Relaxed structures: Sc4GaSeS2

In Sc4GaSeS2, every Ga atom was replaced by Al, Fe or In. Each began in the structure of Sc4GaSeS2, and the atoms and the lattice relaxed within its symmetry.

Sc4GaSeS2 (P2/m), relaxed in vdW-DF2 (VASP):
{"group": "P2/m", "cell": {"a": 6.774, "b": 3.811, "c": 6.784, "beta": 108.97}, "sites": [["Ga", "1a", 0, 0, 0], ["S", "1e", 0.5, 0.5, 0], ["S", "1g", 0.5, 0, 0.5], ["Sc", "2m", 0.2577, 0, 0.7667], ["Sc", "2n", 0.256, 0.5, 0.249], ["Se", "1f", 0, 0.5, 0.5]]}

Sc4GaSeS2 (P2/m), relaxed in r2SCAN+rVV10 (our DFT code):
{"group": "P2/m", "cell": {"a": 6.586, "b": 3.694, "c": 6.599, "beta": 108.73}, "sites": [["Ga", "1a", 0, 0, 0], ["S", "1e", 0.5, 0.5, 0], ["S", "1g", 0.5, 0, 0.5], ["Sc", "2m", 0.2583, 0, 0.7637], ["Sc", "2n", 0.2573, 0.5, 0.2505], ["Se", "1f", 0, 0.5, 0.5]]}

Sc4GaSeS2 (P2/m), relaxed in HSE06 (our DFT code):
{"group": "P2/m", "cell": {"a": 6.607, "b": 3.68, "c": 6.626, "beta": 108.68}, "sites": [["Ga", "1a", 0, 0, 0], ["S", "1e", 0.5, 0.5, 0], ["S", "1g", 0.5, 0, 0.5], ["Sc", "2m", 0.2586, 0, 0.7651], ["Sc", "2n", 0.2577, 0.5, 0.2511], ["Se", "1f", 0, 0.5, 0.5]]}

Sc4GaSeS2 (P2/m), relaxed in HSE12s (our DFT code):
{"group": "P2/m", "cell": {"a": 6.609, "b": 3.68, "c": 6.628, "beta": 108.7}, "sites": [["Ga", "1a", 0, 0, 0], ["S", "1e", 0.5, 0.5, 0], ["S", "1g", 0.5, 0, 0.5], ["Sc", "2m", 0.2583, 0, 0.7649], ["Sc", "2n", 0.2579, 0.5, 0.2512], ["Se", "1f", 0, 0.5, 0.5]]}

Sc4GaSeS2 (P2/m), relaxed in LDA (CP2K):
{"group": "P2/m", "cell": {"a": 6.445, "b": 3.614, "c": 6.463, "beta": 108.44}, "sites": [["Ga", "1a", 0, 0, 0], ["S", "1f", 0, 0.5, 0.5], ["S", "1g", 0.5, 0, 0.5], ["Sc", "2m", 0.2388, 0, 0.7363], ["Sc", "2n", 0.2549, 0.5, 0.2628], ["Se", "1e", 0.5, 0.5, 0]]}

Sc4AlSeS2 (P2/m), relaxed in vdW-DF2 (VASP):
{"group": "P2/m", "cell": {"a": 6.823, "b": 3.775, "c": 6.844, "beta": 108.58}, "sites": [["Al", "1a", 0, 0, 0], ["S", "1f", 0, 0.5, 0.5], ["S", "1g", 0.5, 0, 0.5], ["Sc", "2m", 0.2347, 0, 0.7397], ["Sc", "2n", 0.254, 0.5, 0.2615], ["Se", "1e", 0.5, 0.5, 0]]}

Sc4AlSeS2 (P2/m), relaxed in r2SCAN+rVV10 (our DFT code):
{"group": "P2/m", "cell": {"a": 6.642, "b": 3.663, "c": 6.674, "beta": 108.22}, "sites": [["Al", "1a", 0, 0, 0], ["S", "1f", 0, 0.5, 0.5], ["S", "1g", 0.5, 0, 0.5], ["Sc", "2m", 0.2389, 0, 0.7367], ["Sc", "2n", 0.2582, 0.5, 0.2655], ["Se", "1e", 0.5, 0.5, 0]]}

Sc4AlSeS2 (P2/m), relaxed in HSE06 (our DFT code):
{"group": "P2/m", "cell": {"a": 6.664, "b": 3.657, "c": 6.679, "beta": 108.33}, "sites": [["Al", "1a", 0, 0, 0], ["S", "1f", 0, 0.5, 0.5], ["S", "1g", 0.5, 0, 0.5], ["Sc", "2m", 0.2373, 0, 0.7372], ["Sc", "2n", 0.2575, 0.5, 0.2643], ["Se", "1e", 0.5, 0.5, 0]]}

Sc4AlSeS2 (P2/m), relaxed in HSE12s (our DFT code):
{"group": "P2/m", "cell": {"a": 6.665, "b": 3.656, "c": 6.68, "beta": 108.35}, "sites": [["Al", "1a", 0, 0, 0], ["S", "1f", 0, 0.5, 0.5], ["S", "1g", 0.5, 0, 0.5], ["Sc", "2m", 0.2373, 0, 0.7376], ["Sc", "2n", 0.2574, 0.5, 0.2643], ["Se", "1e", 0.5, 0.5, 0]]}

Sc4AlSeS2 (P2/m), relaxed in LDA (CP2K):
{"group": "P2/m", "cell": {"a": 6.46, "b": 3.588, "c": 6.562, "beta": 107.92}, "sites": [["Al", "1a", 0, 0, 0], ["S", "1f", 0, 0.5, 0.5], ["S", "1g", 0.5, 0, 0.5], ["Sc", "2m", 0.2418, 0, 0.7309], ["Sc", "2n", 0.262, 0.5, 0.271], ["Se", "1e", 0.5, 0.5, 0]]}

Sc4FeSeS2 (P2/m), relaxed in vdW-DF2 (VASP):
{"group": "P2/m", "cell": {"a": 6.78, "b": 3.653, "c": 6.814, "beta": 107.13}, "sites": [["Fe", "1a", 0, 0, 0], ["S", "1e", 0.5, 0.5, 0], ["S", "1g", 0.5, 0, 0.5], ["Sc", "2m", 0.2174, 0, 0.7993], ["Sc", "2n", 0.2614, 0.5, 0.2522], ["Se", "1f", 0, 0.5, 0.5]]}

Sc4FeSeS2 (P2/m), relaxed in r2SCAN+rVV10 (our DFT code):
{"group": "P2/m", "cell": {"a": 6.597, "b": 3.525, "c": 6.649, "beta": 106.08}, "sites": [["Fe", "1a", 0, 0, 0], ["S", "1e", 0.5, 0.5, 0], ["S", "1g", 0.5, 0, 0.5], ["Sc", "2m", 0.2152, 0, 0.7991], ["Sc", "2n", 0.2635, 0.5, 0.2552], ["Se", "1f", 0, 0.5, 0.5]]}

Sc4FeSeS2 (P2/m), relaxed in HSE06 (our DFT code):
{"group": "P2/m", "cell": {"a": 6.625, "b": 3.521, "c": 6.683, "beta": 106.12}, "sites": [["Fe", "1a", 0, 0, 0], ["S", "1e", 0.5, 0.5, 0], ["S", "1g", 0.5, 0, 0.5], ["Sc", "2m", 0.2112, 0, 0.8028], ["Sc", "2n", 0.264, 0.5, 0.2559], ["Se", "1f", 0, 0.5, 0.5]]}

Sc4FeSeS2 (P2/m), relaxed in HSE12s (our DFT code):
{"group": "P2/m", "cell": {"a": 6.617, "b": 3.534, "c": 6.669, "beta": 106.1}, "sites": [["Fe", "1a", 0, 0, 0], ["S", "1e", 0.5, 0.5, 0], ["S", "1g", 0.5, 0, 0.5], ["Sc", "2m", 0.2115, 0, 0.8029], ["Sc", "2n", 0.2647, 0.5, 0.2565], ["Se", "1f", 0, 0.5, 0.5]]}

Sc4FeSeS2 (P2/m), relaxed in LDA (CP2K):
{"group": "P2/m", "cell": {"a": 6.438, "b": 3.478, "c": 6.49, "beta": 106.27}, "sites": [["Fe", "1a", 0, 0, 0], ["S", "1e", 0.5, 0.5, 0], ["S", "1g", 0.5, 0, 0.5], ["Sc", "2m", 0.2247, 0, 0.7925], ["Sc", "2n", 0.2611, 0.5, 0.252], ["Se", "1f", 0, 0.5, 0.5]]}

Sc4InSeS2 (P2/m), relaxed in vdW-DF2 (VASP):
{"group": "P2/m", "cell": {"a": 6.867, "b": 3.81, "c": 6.976, "beta": 108.25}, "sites": [["In", "1a", 0, 0, 0], ["S", "1f", 0, 0.5, 0.5], ["S", "1g", 0.5, 0, 0.5], ["Sc", "2m", 0.2415, 0, 0.7285], ["Sc", "2n", 0.2669, 0.5, 0.2764], ["Se", "1e", 0.5, 0.5, 0]]}

Sc4InSeS2 (P2/m), relaxed in r2SCAN+rVV10 (our DFT code):
{"group": "P2/m", "cell": {"a": 6.671, "b": 3.691, "c": 6.778, "beta": 108.08}, "sites": [["In", "1a", 0, 0, 0], ["S", "1f", 0, 0.5, 0.5], ["S", "1g", 0.5, 0, 0.5], ["Sc", "2m", 0.2443, 0, 0.729], ["Sc", "2n", 0.2679, 0.5, 0.2769], ["Se", "1e", 0.5, 0.5, 0]]}

Sc4InSeS2 (P2/m), relaxed in HSE06 (our DFT code):
{"group": "P2/m", "cell": {"a": 6.701, "b": 3.678, "c": 6.794, "beta": 108.01}, "sites": [["In", "1a", 0, 0, 0], ["S", "1f", 0, 0.5, 0.5], ["S", "1g", 0.5, 0, 0.5], ["Sc", "2m", 0.2434, 0, 0.7289], ["Sc", "2n", 0.2691, 0.5, 0.2771], ["Se", "1e", 0.5, 0.5, 0]]}

Sc4InSeS2 (P2/m), relaxed in HSE12s (our DFT code):
{"group": "P2/m", "cell": {"a": 6.705, "b": 3.676, "c": 6.797, "beta": 108.02}, "sites": [["In", "1a", 0, 0, 0], ["S", "1f", 0, 0.5, 0.5], ["S", "1g", 0.5, 0, 0.5], ["Sc", "2m", 0.2438, 0, 0.7294], ["Sc", "2n", 0.2691, 0.5, 0.2775], ["Se", "1e", 0.5, 0.5, 0]]}

Sc4InSeS2 (P2/m), relaxed in LDA (CP2K):
{"group": "P2/m", "cell": {"a": 6.469, "b": 3.615, "c": 6.7, "beta": 107.73}, "sites": [["In", "1a", 0, 0, 0], ["S", "1f", 0, 0.5, 0.5], ["S", "1g", 0.5, 0, 0.5], ["Sc", "2m", 0.2467, 0, 0.7234], ["Sc", "2n", 0.271, 0.5, 0.2833], ["Se", "1e", 0.5, 0.5, 0]]}
